Relaxed structures: Fe4Co

Films of Fe4Co with (001) faces were cut to different thicknesses. Each has the bulk's composition, and bare surfaces. The in-plane lattice was held at the bulk's, and all atoms relaxed.

Fe4Co (I4/mmm), spin-polarized, relaxed in PBE (VASP):
{"group": "I4/mmm", "cell": {"a": 2.84, "c": 14.298}, "sites": [["Co", "2a", 0, 0, 0], ["Fe", "4e", 0, 0, 0.2005], ["Fe", "4e", 0, 0, 0.401]]}

The (001) surface of Fe4Co (I4/mmm), 7.1 Å film, spin-polarized, relaxed in PBE (VASP):
5
Lattice="2.8403 0 0 0 2.8403 0 0 0 18.7333" pbc="T T F"
Fe 1.42 1.42 6.546
Fe 0 0 7.94
Co 1.42 1.42 9.367
Fe 0 0 10.793
Fe 1.42 1.42 12.187

The (001) surface of Fe4Co (I4/mmm), 14.3 Å film, spin-polarized, relaxed in PBE (VASP):
10
Lattice="2.8403 0 0 0 2.8403 0 0 0 25.8825" pbc="T T F"
Fe 1.42 1.42 6.53
Fe 0 0 7.929
Co 1.42 1.42 9.379
Fe 0 0 10.778
Fe 1.42 1.42 12.233
Fe 0 0 13.649
Fe 1.42 1.42 15.104
Co 0 0 16.503
Fe 1.42 1.42 17.953
Fe 0 0 19.353

The (001) surface of Fe4Co (I4/mmm), 21.4 Å film, spin-polarized, relaxed in PBE (VASP):
15
Lattice="2.8403 0 0 0 2.8403 0 0 0 33.0316" pbc="T T F"
Fe 1.42 1.42 6.534
Fe 0 0 7.93
Co 1.42 1.42 9.38
Fe 0 0 10.776
Fe 1.42 1.42 12.233
Fe 0 0 13.648
Fe 1.42 1.42 15.098
Co 0 0 16.516
Fe 1.42 1.42 17.934
Fe 0 0 19.383
Fe 1.42 1.42 20.798
Fe 0 0 22.256
Co 1.42 1.42 23.652
Fe 0 0 25.101
Fe 1.42 1.42 26.498
